Relaxed structures: Tl2In2IClBr2

In Tl2In2IClBr2, every Tl atom was replaced by K or Ag. Each began in the structure of Tl2In2IClBr2, and the atoms and the lattice relaxed within its symmetry.

K2In2IClBr2 (P4mm), held on the lattice of Tl2In2IClBr2, relaxed in PBE (Quantum ESPRESSO):
{"group": "P4mm", "cell": {"a": 5.76, "c": 8.458}, "sites": [["Br", "1a", 0, 0, 0.7842], ["Br", "1b", 0.5, 0.5, 0.702], ["Cl", "1b", 0.5, 0.5, 0.1602], ["I", "1a", 0, 0, 0.2841], ["In", "2c", 0, 0.5, 0.5241], ["K", "2c", 0, 0.5, 0.0106]]}
